Relaxed structures: MoVS2Se2

Hydrostatic pressure was applied to MoVS2Se2. The atoms and the lattice relaxed at each pressure.

MoVS2Se2 (P3m1), spin-polarized, relaxed in r2SCAN+D3(BJ) (our DFT code):
{"group": "P3m1", "cell": {"a": 3.24, "c": 12.505}, "sites": [["Mo", "1b", "1/3", "2/3", 0.2461], ["S", "1a", 0, 0, 0.1248], ["S", "1b", "1/3", "2/3", 0.6298], ["Se", "1a", 0, 0, 0.3812], ["Se", "1b", "1/3", "2/3", 0.8745], ["V", "1a", 0, 0, 0.7437]]}

MoVS2Se2 (P3m1), spin-polarized, relaxed in rVV10 (our DFT code):
{"group": "P3m1", "cell": {"a": 3.289, "c": 12.562}, "sites": [["Mo", "1b", "1/3", "2/3", 0.2462], ["S", "1a", 0, 0, 0.124], ["S", "1b", "1/3", "2/3", 0.6287], ["Se", "1a", 0, 0, 0.3834], ["Se", "1b", "1/3", "2/3", 0.8753], ["V", "1a", 0, 0, 0.7423]]}

MoVS2Se2 (P3m1), spin-polarized, relaxed in optB86b-vdW (VASP):
{"group": "P3m1", "cell": {"a": 3.235, "c": 12.446}, "sites": [["Mo", "1b", "1/3", "2/3", 0.2467], ["S", "1a", 0, 0, 0.1239], ["S", "1b", "1/3", "2/3", 0.628], ["Se", "1a", 0, 0, 0.3842], ["Se", "1b", "1/3", "2/3", 0.8753], ["V", "1a", 0, 0, 0.742]]}

MoVS2Se2 (P3m1), spin-polarized, relaxed in BEEF-vdW (VASP):
{"group": "P3m1", "cell": {"a": 3.27, "c": 13.409}, "sites": [["Mo", "1b", "1/3", "2/3", 0.2473], ["S", "1a", 0, 0, 0.1335], ["S", "1b", "1/3", "2/3", 0.6359], ["Se", "1a", 0, 0, 0.3748], ["Se", "1b", "1/3", "2/3", 0.8663], ["V", "1a", 0, 0, 0.7422]]}

MoVS2Se2 (P3m1), spin-polarized, relaxed in HSE06+D3(BJ) (our DFT code):
{"group": "P3m1", "cell": {"a": 3.176, "c": 12.063}, "sites": [["Mo", "1b", "1/3", "2/3", 0.2458], ["S", "1a", 0, 0, 0.1202], ["S", "1b", "1/3", "2/3", 0.6258], ["Se", "1a", 0, 0, 0.3857], ["Se", "1b", "1/3", "2/3", 0.8787], ["V", "1a", 0, 0, 0.7438]]}

MoVS2Se2 (P3m1), spin-polarized, relaxed in LDA (CP2K):
{"group": "P3m1", "cell": {"a": 3.19, "c": 12.083}, "sites": [["Mo", "1b", "1/3", "2/3", 0.2457], ["S", "1a", 0, 0, 0.1205], ["S", "1b", "1/3", "2/3", 0.6271], ["Se", "1a", 0, 0, 0.3867], ["Se", "1b", "1/3", "2/3", 0.8775], ["V", "1a", 0, 0, 0.7424]]}

MoVS2Se2 (P3m1), at 1 GPa, spin-polarized, relaxed in r2SCAN+D3(BJ) (our DFT code):
{"group": "P3m1", "cell": {"a": 3.229, "c": 12.319}, "sites": [["Mo", "1b", "1/3", "2/3", 0.246], ["S", "1a", 0, 0, 0.1229], ["S", "1b", "1/3", "2/3", 0.6281], ["Se", "1a", 0, 0, 0.3832], ["Se", "1b", "1/3", "2/3", 0.8763], ["V", "1a", 0, 0, 0.7436]]}

MoVS2Se2 (P3m1), at 1 GPa, spin-polarized, relaxed in rVV10 (our DFT code):
{"group": "P3m1", "cell": {"a": 3.278, "c": 12.382}, "sites": [["Mo", "1b", "1/3", "2/3", 0.246], ["S", "1a", 0, 0, 0.122], ["S", "1b", "1/3", "2/3", 0.6273], ["Se", "1a", 0, 0, 0.3853], ["Se", "1b", "1/3", "2/3", 0.8772], ["V", "1a", 0, 0, 0.7424]]}

MoVS2Se2 (P3m1), at 1 GPa, spin-polarized, relaxed in optB86b-vdW (VASP):
{"group": "P3m1", "cell": {"a": 3.225, "c": 12.251}, "sites": [["Mo", "1b", "1/3", "2/3", 0.2462], ["S", "1a", 0, 0, 0.1215], ["S", "1b", "1/3", "2/3", 0.6264], ["Se", "1a", 0, 0, 0.3861], ["Se", "1b", "1/3", "2/3", 0.8775], ["V", "1a", 0, 0, 0.7422]]}

MoVS2Se2 (P3m1), at 1 GPa, spin-polarized, relaxed in BEEF-vdW (VASP):
{"group": "P3m1", "cell": {"a": 3.257, "c": 12.76}, "sites": [["Mo", "1b", "1/3", "2/3", 0.2469], ["S", "1a", 0, 0, 0.1273], ["S", "1b", "1/3", "2/3", 0.6304], ["Se", "1a", 0, 0, 0.3811], ["Se", "1b", "1/3", "2/3", 0.8723], ["V", "1a", 0, 0, 0.742]]}

MoVS2Se2 (P3m1), at 1 GPa, spin-polarized, relaxed in HSE06+D3(BJ) (our DFT code):
{"group": "P3m1", "cell": {"a": 3.166, "c": 11.946}, "sites": [["Mo", "1b", "1/3", "2/3", 0.2457], ["S", "1a", 0, 0, 0.1187], ["S", "1b", "1/3", "2/3", 0.6247], ["Se", "1a", 0, 0, 0.3871], ["Se", "1b", "1/3", "2/3", 0.88], ["V", "1a", 0, 0, 0.7438]]}

MoVS2Se2 (P3m1), at 1 GPa, spin-polarized, relaxed in LDA (CP2K):
{"group": "P3m1", "cell": {"a": 3.18, "c": 11.929}, "sites": [["Mo", "1b", "1/3", "2/3", 0.2453], ["S", "1a", 0, 0, 0.1184], ["S", "1b", "1/3", "2/3", 0.6259], ["Se", "1a", 0, 0, 0.3883], ["Se", "1b", "1/3", "2/3", 0.8793], ["V", "1a", 0, 0, 0.7428]]}

MoVS2Se2 (P3m1), at 2 GPa, spin-polarized, relaxed in r2SCAN+D3(BJ) (our DFT code):
{"group": "P3m1", "cell": {"a": 3.219, "c": 12.172}, "sites": [["Mo", "1b", "1/3", "2/3", 0.2459], ["S", "1a", 0, 0, 0.1213], ["S", "1b", "1/3", "2/3", 0.6267], ["Se", "1a", 0, 0, 0.3849], ["Se", "1b", "1/3", "2/3", 0.8777], ["V", "1a", 0, 0, 0.7435]]}

MoVS2Se2 (P3m1), at 2 GPa, spin-polarized, relaxed in rVV10 (our DFT code):
{"group": "P3m1", "cell": {"a": 3.267, "c": 12.241}, "sites": [["Mo", "1b", "1/3", "2/3", 0.2458], ["S", "1a", 0, 0, 0.1203], ["S", "1b", "1/3", "2/3", 0.6261], ["Se", "1a", 0, 0, 0.3868], ["Se", "1b", "1/3", "2/3", 0.8786], ["V", "1a", 0, 0, 0.7424]]}

MoVS2Se2 (P3m1), at 2 GPa, spin-polarized, relaxed in optB86b-vdW (VASP):
{"group": "P3m1", "cell": {"a": 3.215, "c": 12.102}, "sites": [["Mo", "1b", "1/3", "2/3", 0.2459], ["S", "1a", 0, 0, 0.1196], ["S", "1b", "1/3", "2/3", 0.6252], ["Se", "1a", 0, 0, 0.3876], ["Se", "1b", "1/3", "2/3", 0.8792], ["V", "1a", 0, 0, 0.7425]]}

MoVS2Se2 (P3m1), at 2 GPa, spin-polarized, relaxed in BEEF-vdW (VASP):
{"group": "P3m1", "cell": {"a": 3.245, "c": 12.49}, "sites": [["Mo", "1b", "1/3", "2/3", 0.2463], ["S", "1a", 0, 0, 0.124], ["S", "1b", "1/3", "2/3", 0.6285], ["Se", "1a", 0, 0, 0.3835], ["Se", "1b", "1/3", "2/3", 0.8754], ["V", "1a", 0, 0, 0.7424]]}

MoVS2Se2 (P3m1), at 2 GPa, spin-polarized, relaxed in HSE06+D3(BJ) (our DFT code):
{"group": "P3m1", "cell": {"a": 3.157, "c": 11.847}, "sites": [["Mo", "1b", "1/3", "2/3", 0.2456], ["S", "1a", 0, 0, 0.1175], ["S", "1b", "1/3", "2/3", 0.6237], ["Se", "1a", 0, 0, 0.3883], ["Se", "1b", "1/3", "2/3", 0.8811], ["V", "1a", 0, 0, 0.7438]]}

MoVS2Se2 (P3m1), at 2 GPa, spin-polarized, relaxed in LDA (CP2K):
{"group": "P3m1", "cell": {"a": 3.171, "c": 11.813}, "sites": [["Mo", "1b", "1/3", "2/3", 0.2451], ["S", "1a", 0, 0, 0.1169], ["S", "1b", "1/3", "2/3", 0.6249], ["Se", "1a", 0, 0, 0.3896], ["Se", "1b", "1/3", "2/3", 0.8805], ["V", "1a", 0, 0, 0.743]]}

MoVS2Se2 (P3m1), at 3 GPa, spin-polarized, relaxed in r2SCAN+D3(BJ) (our DFT code):
{"group": "P3m1", "cell": {"a": 3.209, "c": 12.051}, "sites": [["Mo", "1b", "1/3", "2/3", 0.2459], ["S", "1a", 0, 0, 0.1199], ["S", "1b", "1/3", "2/3", 0.6255], ["Se", "1a", 0, 0, 0.3863], ["Se", "1b", "1/3", "2/3", 0.8789], ["V", "1a", 0, 0, 0.7435]]}

MoVS2Se2 (P3m1), at 3 GPa, spin-polarized, relaxed in rVV10 (our DFT code):
{"group": "P3m1", "cell": {"a": 3.256, "c": 12.125}, "sites": [["Mo", "1b", "1/3", "2/3", 0.2456], ["S", "1a", 0, 0, 0.1189], ["S", "1b", "1/3", "2/3", 0.6251], ["Se", "1a", 0, 0, 0.388], ["Se", "1b", "1/3", "2/3", 0.8798], ["V", "1a", 0, 0, 0.7425]]}

MoVS2Se2 (P3m1), at 3 GPa, spin-polarized, relaxed in optB86b-vdW (VASP):
{"group": "P3m1", "cell": {"a": 3.205, "c": 11.981}, "sites": [["Mo", "1b", "1/3", "2/3", 0.2456], ["S", "1a", 0, 0, 0.1181], ["S", "1b", "1/3", "2/3", 0.6242], ["Se", "1a", 0, 0, 0.3889], ["Se", "1b", "1/3", "2/3", 0.8805], ["V", "1a", 0, 0, 0.7426]]}

MoVS2Se2 (P3m1), at 3 GPa, spin-polarized, relaxed in BEEF-vdW (VASP):
{"group": "P3m1", "cell": {"a": 3.234, "c": 12.319}, "sites": [["Mo", "1b", "1/3", "2/3", 0.246], ["S", "1a", 0, 0, 0.122], ["S", "1b", "1/3", "2/3", 0.6271], ["Se", "1a", 0, 0, 0.3852], ["Se", "1b", "1/3", "2/3", 0.8772], ["V", "1a", 0, 0, 0.7425]]}

MoVS2Se2 (P3m1), at 3 GPa, spin-polarized, relaxed in HSE06+D3(BJ) (our DFT code):
{"group": "P3m1", "cell": {"a": 3.148, "c": 11.76}, "sites": [["Mo", "1b", "1/3", "2/3", 0.2456], ["S", "1a", 0, 0, 0.1164], ["S", "1b", "1/3", "2/3", 0.6228], ["Se", "1a", 0, 0, 0.3894], ["Se", "1b", "1/3", "2/3", 0.882], ["V", "1a", 0, 0, 0.7438]]}

MoVS2Se2 (P3m1), at 3 GPa, spin-polarized, relaxed in LDA (CP2K):
{"group": "P3m1", "cell": {"a": 3.162, "c": 11.72}, "sites": [["Mo", "1b", "1/3", "2/3", 0.245], ["S", "1a", 0, 0, 0.1157], ["S", "1b", "1/3", "2/3", 0.6239], ["Se", "1a", 0, 0, 0.3908], ["Se", "1b", "1/3", "2/3", 0.8815], ["V", "1a", 0, 0, 0.743]]}

MoVS2Se2 (P3m1), at 4 GPa, spin-polarized, relaxed in r2SCAN+D3(BJ) (our DFT code):
{"group": "P3m1", "cell": {"a": 3.2, "c": 11.947}, "sites": [["Mo", "1b", "1/3", "2/3", 0.2459], ["S", "1a", 0, 0, 0.1188], ["S", "1b", "1/3", "2/3", 0.6245], ["Se", "1a", 0, 0, 0.3875], ["Se", "1b", "1/3", "2/3", 0.8799], ["V", "1a", 0, 0, 0.7434]]}

MoVS2Se2 (P3m1), at 4 GPa, spin-polarized, relaxed in rVV10 (our DFT code):
{"group": "P3m1", "cell": {"a": 3.246, "c": 12.026}, "sites": [["Mo", "1b", "1/3", "2/3", 0.2454], ["S", "1a", 0, 0, 0.1177], ["S", "1b", "1/3", "2/3", 0.6243], ["Se", "1a", 0, 0, 0.3891], ["Se", "1b", "1/3", "2/3", 0.8809], ["V", "1a", 0, 0, 0.7426]]}

MoVS2Se2 (P3m1), at 4 GPa, spin-polarized, relaxed in optB86b-vdW (VASP):
{"group": "P3m1", "cell": {"a": 3.196, "c": 11.88}, "sites": [["Mo", "1b", "1/3", "2/3", 0.2454], ["S", "1a", 0, 0, 0.1168], ["S", "1b", "1/3", "2/3", 0.6233], ["Se", "1a", 0, 0, 0.39], ["Se", "1b", "1/3", "2/3", 0.8817], ["V", "1a", 0, 0, 0.7428]]}

MoVS2Se2 (P3m1), at 4 GPa, spin-polarized, relaxed in BEEF-vdW (VASP):
{"group": "P3m1", "cell": {"a": 3.224, "c": 12.186}, "sites": [["Mo", "1b", "1/3", "2/3", 0.2458], ["S", "1a", 0, 0, 0.1204], ["S", "1b", "1/3", "2/3", 0.626], ["Se", "1a", 0, 0, 0.3866], ["Se", "1b", "1/3", "2/3", 0.8786], ["V", "1a", 0, 0, 0.7426]]}

MoVS2Se2 (P3m1), at 4 GPa, spin-polarized, relaxed in HSE06+D3(BJ) (our DFT code):
{"group": "P3m1", "cell": {"a": 3.14, "c": 11.684}, "sites": [["Mo", "1b", "1/3", "2/3", 0.2455], ["S", "1a", 0, 0, 0.1155], ["S", "1b", "1/3", "2/3", 0.622], ["Se", "1a", 0, 0, 0.3903], ["Se", "1b", "1/3", "2/3", 0.8828], ["V", "1a", 0, 0, 0.7438]]}

MoVS2Se2 (P3m1), at 4 GPa, spin-polarized, relaxed in LDA (CP2K):
{"group": "P3m1", "cell": {"a": 3.153, "c": 11.64}, "sites": [["Mo", "1b", "1/3", "2/3", 0.2449], ["S", "1a", 0, 0, 0.1146], ["S", "1b", "1/3", "2/3", 0.6231], ["Se", "1a", 0, 0, 0.3918], ["Se", "1b", "1/3", "2/3", 0.8824], ["V", "1a", 0, 0, 0.7432]]}
